Relaxed structures: PtSSe

Hydrostatic pressure was applied to PtSSe. The atoms and the lattice relaxed at each pressure.

PtSSe (P3m1), relaxed in r2SCAN+D3(BJ) (our DFT code) (doubtful: two programs disagree under rVV10):
{"group": "P3m1", "cell": {"a": 3.638, "c": 20.678}, "sites": [["Pt", "1b", "1/3", "2/3", 0.2489], ["Pt", "1b", "1/3", "2/3", 0.4993], ["Pt", "1b", "1/3", "2/3", 0.7489], ["Pt", "1b", "1/3", "2/3", 0.9989], ["S", "1a", 0, 0, 0.1908], ["S", "1a", 0, 0, 0.4423], ["S", "1a", 0, 0, 0.9408], ["S", "1c", "2/3", "1/3", 0.5565], ["Se", "1a", 0, 0, 0.6839], ["Se", "1c", "2/3", "1/3", 0.0629], ["Se", "1c", "2/3", "1/3", 0.3129], ["Se", "1c", "2/3", "1/3", 0.8139]]}

PtSSe (P3m1), relaxed in rVV10 (our DFT code) (doubtful: two programs disagree under rVV10):
{"group": "P3m1", "cell": {"a": 3.725, "c": 20.334}, "sites": [["Pt", "1b", "1/3", "2/3", 0.2488], ["Pt", "1b", "1/3", "2/3", 0.499], ["Pt", "1b", "1/3", "2/3", 0.7492], ["Pt", "1b", "1/3", "2/3", 0.9988], ["S", "1a", 0, 0, 0.1889], ["S", "1a", 0, 0, 0.4401], ["S", "1a", 0, 0, 0.9389], ["S", "1c", "2/3", "1/3", 0.558], ["Se", "1a", 0, 0, 0.682], ["Se", "1c", "2/3", "1/3", 0.065], ["Se", "1c", "2/3", "1/3", 0.315], ["Se", "1c", "2/3", "1/3", 0.8163]]}

PtSSe (P3m1), relaxed in LDA (GPAW) (doubtful: it relaxed to a cell whose proportions differ from the given one's by over 8%):
{"group": "P3m1", "cell": {"a": 3.649, "c": 18.488}, "sites": [["Pt", "1b", "1/3", "2/3", 0.249], ["Pt", "1b", "1/3", "2/3", 0.4986], ["Pt", "1b", "1/3", "2/3", 0.7487], ["Pt", "1b", "1/3", "2/3", 0.9989], ["S", "1a", 0, 0, 0.1862], ["S", "1a", 0, 0, 0.4367], ["S", "1a", 0, 0, 0.9362], ["S", "1c", "2/3", "1/3", 0.5607], ["Se", "1a", 0, 0, 0.6781], ["Se", "1c", "2/3", "1/3", 0.0688], ["Se", "1c", "2/3", "1/3", 0.3189], ["Se", "1c", "2/3", "1/3", 0.8193]]}

PtSSe (P3m1), relaxed in BEEF-vdW (VASP) (doubtful: it relaxed to a cell whose proportions differ from the given one's by over 8%):
{"group": "P3m1", "cell": {"a": 3.671, "c": 23.746}, "sites": [["Pt", "1b", "1/3", "2/3", 0.2491], ["Pt", "1b", "1/3", "2/3", 0.5001], ["Pt", "1b", "1/3", "2/3", 0.7483], ["Pt", "1b", "1/3", "2/3", 0.9987], ["S", "1a", 0, 0, 0.1976], ["S", "1a", 0, 0, 0.4496], ["S", "1a", 0, 0, 0.9472], ["S", "1c", "2/3", "1/3", 0.5506], ["Se", "1a", 0, 0, 0.6902], ["Se", "1c", "2/3", "1/3", 0.0558], ["Se", "1c", "2/3", "1/3", 0.3062], ["Se", "1c", "2/3", "1/3", 0.8064]]}

PtSSe (P3m1), relaxed in HSE06+D3(BJ) (our DFT code) (doubtful: it relaxed to a cell whose proportions differ from the given one's by over 8%):
{"group": "P3m1", "cell": {"a": 3.624, "c": 18.889}, "sites": [["Pt", "1b", "1/3", "2/3", 0.2488], ["Pt", "1b", "1/3", "2/3", 0.4992], ["Pt", "1b", "1/3", "2/3", 0.7488], ["Pt", "1b", "1/3", "2/3", 0.9987], ["S", "1a", 0, 0, 0.1867], ["S", "1a", 0, 0, 0.4383], ["S", "1a", 0, 0, 0.9367], ["S", "1c", "2/3", "1/3", 0.5604], ["Se", "1a", 0, 0, 0.6794], ["Se", "1c", "2/3", "1/3", 0.0673], ["Se", "1c", "2/3", "1/3", 0.3174], ["Se", "1c", "2/3", "1/3", 0.8183]]}

PtSSe (P3m1), relaxed in rev-vdW-DF2 (CP2K):
{"group": "P3m1", "cell": {"a": 3.687, "c": 20.279}, "sites": [["Pt", "1b", "1/3", "2/3", 0.2482], ["Pt", "1b", "1/3", "2/3", 0.4994], ["Pt", "1b", "1/3", "2/3", 0.7497], ["Pt", "1b", "1/3", "2/3", 0.9981], ["S", "1a", 0, 0, 0.1887], ["S", "1a", 0, 0, 0.4407], ["S", "1a", 0, 0, 0.9387], ["S", "1c", "2/3", "1/3", 0.5582], ["Se", "1a", 0, 0, 0.6825], ["Se", "1c", "2/3", "1/3", 0.0646], ["Se", "1c", "2/3", "1/3", 0.3146], ["Se", "1c", "2/3", "1/3", 0.8168]]}

PtSSe (P3m1), at 2 GPa, relaxed in r2SCAN+D3(BJ) (our DFT code):
{"group": "P3m1", "cell": {"a": 3.641, "c": 19.419}, "sites": [["Pt", "1b", "1/3", "2/3", 0.2489], ["Pt", "1b", "1/3", "2/3", 0.499], ["Pt", "1b", "1/3", "2/3", 0.7489], ["Pt", "1b", "1/3", "2/3", 0.9989], ["S", "1a", 0, 0, 0.1877], ["S", "1a", 0, 0, 0.4388], ["S", "1a", 0, 0, 0.9377], ["S", "1c", "2/3", "1/3", 0.5594], ["Se", "1a", 0, 0, 0.6805], ["Se", "1c", "2/3", "1/3", 0.0664], ["Se", "1c", "2/3", "1/3", 0.3164], ["Se", "1c", "2/3", "1/3", 0.8174]]}

PtSSe (P3m1), at 2 GPa, relaxed in rVV10 (our DFT code):
{"group": "P3m1", "cell": {"a": 3.718, "c": 19.554}, "sites": [["Pt", "1b", "1/3", "2/3", 0.2489], ["Pt", "1b", "1/3", "2/3", 0.4986], ["Pt", "1b", "1/3", "2/3", 0.7488], ["Pt", "1b", "1/3", "2/3", 0.9992], ["S", "1a", 0, 0, 0.1869], ["S", "1a", 0, 0, 0.4377], ["S", "1a", 0, 0, 0.9373], ["S", "1c", "2/3", "1/3", 0.5597], ["Se", "1a", 0, 0, 0.6794], ["Se", "1c", "2/3", "1/3", 0.0677], ["Se", "1c", "2/3", "1/3", 0.3174], ["Se", "1c", "2/3", "1/3", 0.8182]]}

PtSSe (P3m1), at 2 GPa, relaxed in BEEF-vdW (VASP):
{"group": "P3m1", "cell": {"a": 3.682, "c": 20.388}, "sites": [["Pt", "1b", "1/3", "2/3", 0.2489], ["Pt", "1b", "1/3", "2/3", 0.4991], ["Pt", "1b", "1/3", "2/3", 0.749], ["Pt", "1b", "1/3", "2/3", 0.9986], ["S", "1a", 0, 0, 0.1897], ["S", "1a", 0, 0, 0.441], ["S", "1a", 0, 0, 0.9395], ["S", "1c", "2/3", "1/3", 0.5573], ["Se", "1a", 0, 0, 0.6823], ["Se", "1c", "2/3", "1/3", 0.0643], ["Se", "1c", "2/3", "1/3", 0.3145], ["Se", "1c", "2/3", "1/3", 0.8157]]}

PtSSe (P3m1), at 2 GPa, relaxed in HSE06+D3(BJ) (our DFT code):
{"group": "P3m1", "cell": {"a": 3.619, "c": 18.325}, "sites": [["Pt", "1b", "1/3", "2/3", 0.249], ["Pt", "1b", "1/3", "2/3", 0.4989], ["Pt", "1b", "1/3", "2/3", 0.7486], ["Pt", "1b", "1/3", "2/3", 0.999], ["S", "1a", 0, 0, 0.1854], ["S", "1a", 0, 0, 0.4363], ["S", "1a", 0, 0, 0.9354], ["S", "1c", "2/3", "1/3", 0.5616], ["Se", "1a", 0, 0, 0.6775], ["Se", "1c", "2/3", "1/3", 0.0692], ["Se", "1c", "2/3", "1/3", 0.3193], ["Se", "1c", "2/3", "1/3", 0.8198]]}

PtSSe (P3m1), at 2 GPa, relaxed in rev-vdW-DF2 (CP2K):
{"group": "P3m1", "cell": {"a": 3.683, "c": 19.362}, "sites": [["Pt", "1b", "1/3", "2/3", 0.2486], ["Pt", "1b", "1/3", "2/3", 0.4988], ["Pt", "1b", "1/3", "2/3", 0.749], ["Pt", "1b", "1/3", "2/3", 0.9987], ["S", "1a", 0, 0, 0.1867], ["S", "1a", 0, 0, 0.4377], ["S", "1a", 0, 0, 0.9369], ["S", "1c", "2/3", "1/3", 0.5601], ["Se", "1a", 0, 0, 0.6791], ["Se", "1c", "2/3", "1/3", 0.0679], ["Se", "1c", "2/3", "1/3", 0.3178], ["Se", "1c", "2/3", "1/3", 0.8188]]}

PtSSe (P3m1), at 4 GPa, relaxed in r2SCAN+D3(BJ) (our DFT code):
{"group": "P3m1", "cell": {"a": 3.638, "c": 18.769}, "sites": [["Pt", "1b", "1/3", "2/3", 0.2491], ["Pt", "1b", "1/3", "2/3", 0.4988], ["Pt", "1b", "1/3", "2/3", 0.7487], ["Pt", "1b", "1/3", "2/3", 0.999], ["S", "1a", 0, 0, 0.1861], ["S", "1a", 0, 0, 0.4368], ["S", "1a", 0, 0, 0.9361], ["S", "1c", "2/3", "1/3", 0.5609], ["Se", "1a", 0, 0, 0.6783], ["Se", "1c", "2/3", "1/3", 0.0685], ["Se", "1c", "2/3", "1/3", 0.3186], ["Se", "1c", "2/3", "1/3", 0.819]]}

PtSSe (P3m1), at 4 GPa, relaxed in rVV10 (our DFT code):
{"group": "P3m1", "cell": {"a": 3.707, "c": 19.088}, "sites": [["Pt", "1b", "1/3", "2/3", 0.2491], ["Pt", "1b", "1/3", "2/3", 0.4986], ["Pt", "1b", "1/3", "2/3", 0.7486], ["Pt", "1b", "1/3", "2/3", 0.9991], ["S", "1a", 0, 0, 0.1859], ["S", "1a", 0, 0, 0.4364], ["S", "1a", 0, 0, 0.936], ["S", "1c", "2/3", "1/3", 0.5609], ["Se", "1a", 0, 0, 0.6778], ["Se", "1c", "2/3", "1/3", 0.069], ["Se", "1c", "2/3", "1/3", 0.319], ["Se", "1c", "2/3", "1/3", 0.8195]]}

PtSSe (P3m1), at 4 GPa, relaxed in BEEF-vdW (VASP):
{"group": "P3m1", "cell": {"a": 3.679, "c": 19.51}, "sites": [["Pt", "1b", "1/3", "2/3", 0.2489], ["Pt", "1b", "1/3", "2/3", 0.4988], ["Pt", "1b", "1/3", "2/3", 0.7489], ["Pt", "1b", "1/3", "2/3", 0.9989], ["S", "1a", 0, 0, 0.1875], ["S", "1a", 0, 0, 0.4384], ["S", "1a", 0, 0, 0.9375], ["S", "1c", "2/3", "1/3", 0.5593], ["Se", "1a", 0, 0, 0.6797], ["Se", "1c", "2/3", "1/3", 0.0671], ["Se", "1c", "2/3", "1/3", 0.3171], ["Se", "1c", "2/3", "1/3", 0.818]]}

PtSSe (P3m1), at 4 GPa, relaxed in HSE06+D3(BJ) (our DFT code):
{"group": "P3m1", "cell": {"a": 3.612, "c": 17.96}, "sites": [["Pt", "1b", "1/3", "2/3", 0.2491], ["Pt", "1b", "1/3", "2/3", 0.4987], ["Pt", "1b", "1/3", "2/3", 0.7485], ["Pt", "1b", "1/3", "2/3", 0.999], ["S", "1a", 0, 0, 0.1845], ["S", "1a", 0, 0, 0.4352], ["S", "1a", 0, 0, 0.9345], ["S", "1c", "2/3", "1/3", 0.5625], ["Se", "1a", 0, 0, 0.6762], ["Se", "1c", "2/3", "1/3", 0.0704], ["Se", "1c", "2/3", "1/3", 0.3206], ["Se", "1c", "2/3", "1/3", 0.8208]]}

PtSSe (P3m1), at 4 GPa, relaxed in rev-vdW-DF2 (CP2K):
{"group": "P3m1", "cell": {"a": 3.674, "c": 18.857}, "sites": [["Pt", "1b", "1/3", "2/3", 0.2489], ["Pt", "1b", "1/3", "2/3", 0.4986], ["Pt", "1b", "1/3", "2/3", 0.7486], ["Pt", "1b", "1/3", "2/3", 0.9989], ["S", "1a", 0, 0, 0.1856], ["S", "1a", 0, 0, 0.4361], ["S", "1a", 0, 0, 0.9357], ["S", "1c", "2/3", "1/3", 0.5613], ["Se", "1a", 0, 0, 0.6772], ["Se", "1c", "2/3", "1/3", 0.0696], ["Se", "1c", "2/3", "1/3", 0.3196], ["Se", "1c", "2/3", "1/3", 0.82]]}

PtSSe (P3m1), at 6 GPa, relaxed in r2SCAN+D3(BJ) (our DFT code):
{"group": "P3m1", "cell": {"a": 3.631, "c": 18.356}, "sites": [["Pt", "1b", "1/3", "2/3", 0.2492], ["Pt", "1b", "1/3", "2/3", 0.4986], ["Pt", "1b", "1/3", "2/3", 0.7485], ["Pt", "1b", "1/3", "2/3", 0.9991], ["S", "1a", 0, 0, 0.1851], ["S", "1a", 0, 0, 0.4355], ["S", "1a", 0, 0, 0.9351], ["S", "1c", "2/3", "1/3", 0.5619], ["Se", "1a", 0, 0, 0.6769], ["Se", "1c", "2/3", "1/3", 0.0699], ["Se", "1c", "2/3", "1/3", 0.32], ["Se", "1c", "2/3", "1/3", 0.8201]]}

PtSSe (P3m1), at 6 GPa, relaxed in rVV10 (our DFT code):
{"group": "P3m1", "cell": {"a": 3.697, "c": 18.735}, "sites": [["Pt", "1b", "1/3", "2/3", 0.2492], ["Pt", "1b", "1/3", "2/3", 0.4985], ["Pt", "1b", "1/3", "2/3", 0.7485], ["Pt", "1b", "1/3", "2/3", 0.9992], ["S", "1a", 0, 0, 0.185], ["S", "1a", 0, 0, 0.4354], ["S", "1a", 0, 0, 0.9351], ["S", "1c", "2/3", "1/3", 0.5618], ["Se", "1a", 0, 0, 0.6766], ["Se", "1c", "2/3", "1/3", 0.0702], ["Se", "1c", "2/3", "1/3", 0.3202], ["Se", "1c", "2/3", "1/3", 0.8204]]}

PtSSe (P3m1), at 6 GPa, relaxed in LDA (GPAW):
{"group": "P3m1", "cell": {"a": 3.618, "c": 17.597}, "sites": [["Pt", "1b", "1/3", "2/3", 0.2491], ["Pt", "1b", "1/3", "2/3", 0.4983], ["Pt", "1b", "1/3", "2/3", 0.7482], ["Pt", "1b", "1/3", "2/3", 0.9991], ["S", "1a", 0, 0, 0.1837], ["S", "1a", 0, 0, 0.4337], ["S", "1a", 0, 0, 0.9338], ["S", "1c", "2/3", "1/3", 0.5631], ["Se", "1a", 0, 0, 0.6745], ["Se", "1c", "2/3", "1/3", 0.0722], ["Se", "1c", "2/3", "1/3", 0.3222], ["Se", "1c", "2/3", "1/3", 0.822]]}

PtSSe (P3m1), at 6 GPa, relaxed in BEEF-vdW (VASP):
{"group": "P3m1", "cell": {"a": 3.672, "c": 18.974}, "sites": [["Pt", "1b", "1/3", "2/3", 0.2491], ["Pt", "1b", "1/3", "2/3", 0.4986], ["Pt", "1b", "1/3", "2/3", 0.7486], ["Pt", "1b", "1/3", "2/3", 0.999], ["S", "1a", 0, 0, 0.1862], ["S", "1a", 0, 0, 0.4368], ["S", "1a", 0, 0, 0.9362], ["S", "1c", "2/3", "1/3", 0.5606], ["Se", "1a", 0, 0, 0.6779], ["Se", "1c", "2/3", "1/3", 0.0688], ["Se", "1c", "2/3", "1/3", 0.3188], ["Se", "1c", "2/3", "1/3", 0.8193]]}

PtSSe (P3m1), at 6 GPa, relaxed in HSE06+D3(BJ) (our DFT code):
{"group": "P3m1", "cell": {"a": 3.604, "c": 17.697}, "sites": [["Pt", "1b", "1/3", "2/3", 0.2491], ["Pt", "1b", "1/3", "2/3", 0.4985], ["Pt", "1b", "1/3", "2/3", 0.7484], ["Pt", "1b", "1/3", "2/3", 0.9991], ["S", "1a", 0, 0, 0.1839], ["S", "1a", 0, 0, 0.4343], ["S", "1a", 0, 0, 0.9339], ["S", "1c", "2/3", "1/3", 0.5631], ["Se", "1a", 0, 0, 0.6753], ["Se", "1c", "2/3", "1/3", 0.0713], ["Se", "1c", "2/3", "1/3", 0.3214], ["Se", "1c", "2/3", "1/3", 0.8216]]}

PtSSe (P3m1), at 6 GPa, relaxed in rev-vdW-DF2 (CP2K):
{"group": "P3m1", "cell": {"a": 3.665, "c": 18.496}, "sites": [["Pt", "1b", "1/3", "2/3", 0.249], ["Pt", "1b", "1/3", "2/3", 0.4985], ["Pt", "1b", "1/3", "2/3", 0.7484], ["Pt", "1b", "1/3", "2/3", 0.9989], ["S", "1a", 0, 0, 0.1848], ["S", "1a", 0, 0, 0.435], ["S", "1a", 0, 0, 0.9348], ["S", "1c", "2/3", "1/3", 0.5622], ["Se", "1a", 0, 0, 0.6759], ["Se", "1c", "2/3", "1/3", 0.0708], ["Se", "1c", "2/3", "1/3", 0.3209], ["Se", "1c", "2/3", "1/3", 0.821]]}
